Relaxed structures: BPO4

In BPO4 at 15 GPa, every P atom was replaced by N, As or Sb. Each began in the structure of BPO4, and the atoms and the lattice relaxed at 15 GPa within its symmetry.

BNO4 (P21), at 15 GPa, relaxed in PBEsol (VASP):
{"group": "P2_1", "cell": {"a": 3.796, "b": 6.71, "c": 4.011, "beta": 117.71}, "sites": [["B", "2a", 0.2038, 0.5661, 0.6472], ["N", "2a", 0.4645, 0.9391, 0.7114], ["O", "2a", 0.1809, 0.4824, 0.9742], ["O", "2a", 0.2003, 0.0915, 0.655], ["O", "2a", 0.3131, 0.7725, 0.7678], ["O", "2a", 0.4578, 0.4252, 0.5846]]}

BAsO4 (P21), at 15 GPa, relaxed in PBEsol (VASP):
{"group": "P2_1", "cell": {"a": 4.178, "b": 7.269, "c": 4.391, "beta": 118.13}, "sites": [["As", "2a", 0.4673, 0.9426, 0.634], ["B", "2a", 0.2256, 0.5699, 0.7259], ["O", "2a", 0.1248, 0.0874, 0.5728], ["O", "2a", 0.1713, 0.5397, 0.0239], ["O", "2a", 0.4284, 0.4121, 0.6923], ["O", "2a", 0.4486, 0.7251, 0.7484]]}
